Relaxed structures: WMoSe3Te

In WMoSe3Te, one Te atom in 8 was replaced by Sb, I or Bi. All runs used one cell of 48 atoms, in which the atoms and the lattice relaxed.

WMoSe3Te (P-3m1), relaxed in rVV10:
{"group": "P-3m1", "cell": {"a": 3.415, "c": 26.874}, "sites": [["Mo", "2d", "1/3", "2/3", 0.879], ["Se", "2d", "1/3", "2/3", 0.059], ["Se", "2d", "1/3", "2/3", 0.1831], ["Se", "2d", "1/3", "2/3", 0.699], ["Te", "2d", "1/3", "2/3", 0.5659], ["W", "2d", "1/3", "2/3", 0.3629]]}

Sb substituting for Te in WMoSe3Te (P-3m1), 1 in 8, spin-polarized, relaxed in r2SCAN+D3(BJ):
{"group": "P3m1", "cell": {"a": 6.71, "c": 26.6}, "sites": [["Mo", "1a", 0, 0, 0.1214], ["Mo", "1b", "1/3", "2/3", 0.8787], ["Mo", "3d", 0, 0.5, 0.1214], ["Mo", "3d", 0.3333, 0.1667, 0.8787], ["Sb", "1a", 0, 0, 0.4383], ["Se", "1a", 0, 0, 0.2994], ["Se", "1a", 0, 0, 0.8172], ["Se", "1a", 0, 0, 0.9403], ["Se", "1b", "1/3", "2/3", 0.0598], ["Se", "1b", "1/3", "2/3", 0.183], ["Se", "1b", "1/3", "2/3", 0.6985], ["Se", "3d", 0, 0.5, 0.9403], ["Se", "3d", 0.3331, 0.1665, 0.6984], ["Se", "3d", 0.3333, 0.1667, 0.0598], ["Se", "3d", 0.3334, 0.1667, 0.1829], ["Se", "3d", 0.5, 0, 0.8172], ["Se", "3d", 0.5006, 0.0013, 0.3018], ["Te", "1b", "1/3", "2/3", 0.5663], ["Te", "3d", 0.3339, 0.1669, 0.5663], ["Te", "3d", 0.5002, 0.0004, 0.4327], ["W", "1a", 0, 0, 0.637], ["W", "1b", "1/3", "2/3", 0.3624], ["W", "3d", 0, 0.5, 0.6372], ["W", "3d", 0.3228, 0.1614, 0.3623]]}

Sb substituting for Te in WMoSe3Te (P-3m1), 1 in 8, spin-polarized, relaxed in rVV10:
{"group": "P3m1", "cell": {"a": 6.823, "c": 26.843}, "sites": [["Mo", "1a", 0, 0, 0.1212], ["Mo", "1b", "1/3", "2/3", 0.8788], ["Mo", "3d", 0.0001, 0.5, 0.1212], ["Mo", "3d", 0.3333, 0.1667, 0.8788], ["Sb", "1a", 0, 0, 0.4388], ["Se", "1a", 0, 0, 0.2985], ["Se", "1a", 0, 0, 0.8167], ["Se", "1a", 0, 0, 0.941], ["Se", "1b", "1/3", "2/3", 0.059], ["Se", "1b", "1/3", "2/3", 0.1833], ["Se", "1b", "1/3", "2/3", 0.6995], ["Se", "3d", 0, 0.5, 0.941], ["Se", "3d", 0.3331, 0.1665, 0.6995], ["Se", "3d", 0.3333, 0.1667, 0.059], ["Se", "3d", 0.3334, 0.1667, 0.1833], ["Se", "3d", 0.5, 0, 0.8167], ["Se", "3d", 0.5007, 0.0015, 0.3008], ["Te", "1b", "1/3", "2/3", 0.5661], ["Te", "3d", 0.3339, 0.1669, 0.5661], ["Te", "3d", 0.5001, 0.0002, 0.433], ["W", "1a", 0, 0, 0.6374], ["W", "1b", "1/3", "2/3", 0.362], ["W", "3d", 0, 0.5, 0.6377], ["W", "3d", 0.3232, 0.1616, 0.362]]}

Sb substituting for Te in WMoSe3Te (P-3m1), 1 in 8, spin-polarized, relaxed in r2SCAN+rVV10:
{"group": "P3m1", "cell": {"a": 6.717, "c": 26.754}, "sites": [["Mo", "1a", 0, 0, 0.1214], ["Mo", "1b", "1/3", "2/3", 0.8787], ["Mo", "3d", 0, 0.5, 0.1214], ["Mo", "3d", 0.3333, 0.1667, 0.8787], ["Sb", "1a", 0, 0, 0.438], ["Se", "1a", 0, 0, 0.2997], ["Se", "1a", 0, 0, 0.8175], ["Se", "1a", 0, 0, 0.94], ["Se", "1b", "1/3", "2/3", 0.0601], ["Se", "1b", "1/3", "2/3", 0.1827], ["Se", "1b", "1/3", "2/3", 0.6981], ["Se", "3d", 0, 0.5, 0.94], ["Se", "3d", 0.3331, 0.1665, 0.6981], ["Se", "3d", 0.3333, 0.1667, 0.0602], ["Se", "3d", 0.3334, 0.1667, 0.1827], ["Se", "3d", 0.5, 0, 0.8175], ["Se", "3d", 0.5007, 0.0013, 0.3022], ["Te", "1b", "1/3", "2/3", 0.5667], ["Te", "3d", 0.3338, 0.1669, 0.5667], ["Te", "3d", 0.5002, 0.0004, 0.4323], ["W", "1a", 0, 0, 0.6369], ["W", "1b", "1/3", "2/3", 0.3624], ["W", "3d", 0.0001, 0.5, 0.6372], ["W", "3d", 0.3226, 0.1613, 0.3623]]}

I substituting for Te in WMoSe3Te (P-3m1), 1 in 8, relaxed in r2SCAN+D3(BJ):
{"group": "P3m1", "cell": {"a": 6.705, "c": 26.789}, "sites": [["I", "1a", 0, 0, 0.444], ["Mo", "1a", 0, 0, 0.1203], ["Mo", "1b", "1/3", "2/3", 0.879], ["Mo", "3d", 0.0002, 0.5001, 0.1201], ["Mo", "3d", 0.3333, 0.1667, 0.8789], ["Se", "1a", 0, 0, 0.2933], ["Se", "1a", 0, 0, 0.8178], ["Se", "1a", 0, 0, 0.9401], ["Se", "1b", "1/3", "2/3", 0.059], ["Se", "1b", "1/3", "2/3", 0.1816], ["Se", "1b", "1/3", "2/3", 0.6991], ["Se", "3d", 0.3332, 0.1666, 0.059], ["Se", "3d", 0.3333, 0.1666, 0.6989], ["Se", "3d", 0.334, 0.167, 0.1813], ["Se", "3d", 0.5, 0, 0.9401], ["Se", "3d", 0.5, 0, 0.8178], ["Se", "3d", 0.5042, 0.0085, 0.3038], ["Te", "1b", "1/3", "2/3", 0.5673], ["Te", "3d", 0.3342, 0.1671, 0.5679], ["Te", "3d", 0.502, 0.0041, 0.4311], ["W", "1a", 0, 0, 0.6379], ["W", "1b", "1/3", "2/3", 0.362], ["W", "3d", 0.001, 0.5005, 0.638], ["W", "3d", 0.296, 0.148, 0.3625]]}

I substituting for Te in WMoSe3Te (P-3m1), 1 in 8, relaxed in r2SCAN+rVV10:
{"group": "P3m1", "cell": {"a": 6.712, "c": 26.94}, "sites": [["I", "1a", 0, 0, 0.4438], ["Mo", "1a", 0, 0, 0.1203], ["Mo", "1b", "1/3", "2/3", 0.8789], ["Mo", "3d", 0.0002, 0.5001, 0.1202], ["Mo", "3d", 0.3333, 0.1667, 0.8789], ["Se", "1a", 0, 0, 0.2935], ["Se", "1a", 0, 0, 0.818], ["Se", "1a", 0, 0, 0.9398], ["Se", "1b", "1/3", "2/3", 0.0593], ["Se", "1b", "1/3", "2/3", 0.1813], ["Se", "1b", "1/3", "2/3", 0.6988], ["Se", "3d", 0.3332, 0.1666, 0.0593], ["Se", "3d", 0.3333, 0.1666, 0.6986], ["Se", "3d", 0.334, 0.167, 0.181], ["Se", "3d", 0.5, 0, 0.9398], ["Se", "3d", 0.5, 0, 0.818], ["Se", "3d", 0.5043, 0.0086, 0.3041], ["Te", "1b", "1/3", "2/3", 0.5677], ["Te", "3d", 0.3342, 0.1671, 0.5682], ["Te", "3d", 0.502, 0.0041, 0.4307], ["W", "1a", 0, 0, 0.6379], ["W", "1b", "1/3", "2/3", 0.362], ["W", "3d", 0.001, 0.5005, 0.638], ["W", "3d", 0.2951, 0.1475, 0.3626]]}

Bi substituting for Te in WMoSe3Te (P-3m1), 1 in 8, spin-polarized, relaxed in r2SCAN+D3(BJ):
{"group": "P3m1", "cell": {"a": 6.712, "c": 26.695}, "sites": [["Bi", "1a", 0, 0, 0.442], ["Mo", "1a", 0, 0, 0.121], ["Mo", "1b", "1/3", "2/3", 0.8792], ["Mo", "3d", 0, 0.5, 0.121], ["Mo", "3d", 0.3333, 0.1667, 0.8792], ["Se", "1a", 0, 0, 0.2987], ["Se", "1a", 0, 0, 0.8179], ["Se", "1a", 0, 0, 0.9406], ["Se", "1b", "1/3", "2/3", 0.0597], ["Se", "1b", "1/3", "2/3", 0.1823], ["Se", "1b", "1/3", "2/3", 0.6989], ["Se", "3d", 0, 0.5, 0.9406], ["Se", "3d", 0.3331, 0.1666, 0.6987], ["Se", "3d", 0.3333, 0.1667, 0.0597], ["Se", "3d", 0.3334, 0.1667, 0.1823], ["Se", "3d", 0.5, 0, 0.8179], ["Se", "3d", 0.5009, 0.0018, 0.301], ["Te", "1b", "1/3", "2/3", 0.567], ["Te", "3d", 0.3342, 0.1671, 0.5672], ["Te", "3d", 0.5, 0, 0.4313], ["W", "1a", 0, 0, 0.6375], ["W", "1b", "1/3", "2/3", 0.3613], ["W", "3d", 0.0005, 0.5002, 0.6377], ["W", "3d", 0.3226, 0.1613, 0.3612]]}

Bi substituting for Te in WMoSe3Te (P-3m1), 1 in 8, spin-polarized, relaxed in rVV10:
{"group": "P3m1", "cell": {"a": 6.825, "c": 26.937}, "sites": [["Bi", "1a", 0, 0, 0.4427], ["Mo", "1a", 0, 0, 0.1208], ["Mo", "1b", "1/3", "2/3", 0.8793], ["Mo", "3d", 0.0001, 0.5, 0.1208], ["Mo", "3d", 0.3333, 0.1667, 0.8794], ["Se", "1a", 0, 0, 0.2977], ["Se", "1a", 0, 0, 0.8174], ["Se", "1a", 0, 0, 0.9413], ["Se", "1b", "1/3", "2/3", 0.0589], ["Se", "1b", "1/3", "2/3", 0.1827], ["Se", "1b", "1/3", "2/3", 0.7], ["Se", "3d", 0, 0.5, 0.9413], ["Se", "3d", 0.3331, 0.1665, 0.6998], ["Se", "3d", 0.3333, 0.1667, 0.0589], ["Se", "3d", 0.3334, 0.1667, 0.1827], ["Se", "3d", 0.5, 0, 0.8174], ["Se", "3d", 0.501, 0.0019, 0.3], ["Te", "1b", "1/3", "2/3", 0.5667], ["Te", "3d", 0.0001, 0.5, 0.4317], ["Te", "3d", 0.3343, 0.1671, 0.567], ["W", "1a", 0, 0, 0.6379], ["W", "1b", "1/3", "2/3", 0.361], ["W", "3d", 0.0006, 0.5003, 0.6381], ["W", "3d", 0.3229, 0.1614, 0.3608]]}

Bi substituting for Te in WMoSe3Te (P-3m1), 1 in 8, spin-polarized, relaxed in r2SCAN+rVV10:
{"group": "P3m1", "cell": {"a": 6.719, "c": 26.844}, "sites": [["Bi", "1a", 0, 0, 0.4416], ["Mo", "1a", 0, 0, 0.1211], ["Mo", "1b", "1/3", "2/3", 0.8792], ["Mo", "3d", 0, 0.5, 0.1211], ["Mo", "3d", 0.3333, 0.1667, 0.8792], ["Se", "1a", 0, 0, 0.299], ["Se", "1a", 0, 0, 0.8181], ["Se", "1a", 0, 0, 0.9403], ["Se", "1b", "1/3", "2/3", 0.06], ["Se", "1b", "1/3", "2/3", 0.1821], ["Se", "1b", "1/3", "2/3", 0.6985], ["Se", "3d", 0, 0.5, 0.9403], ["Se", "3d", 0.3331, 0.1666, 0.6984], ["Se", "3d", 0.3333, 0.1667, 0.06], ["Se", "3d", 0.3334, 0.1667, 0.1821], ["Se", "3d", 0.5, 0, 0.8181], ["Se", "3d", 0.5009, 0.0018, 0.3014], ["Te", "1b", "1/3", "2/3", 0.5673], ["Te", "3d", 0.3341, 0.1671, 0.5675], ["Te", "3d", 0.5, 0, 0.431], ["W", "1a", 0, 0, 0.6375], ["W", "1b", "1/3", "2/3", 0.3614], ["W", "3d", 0.0005, 0.5002, 0.6377], ["W", "3d", 0.3225, 0.1613, 0.3613]]}
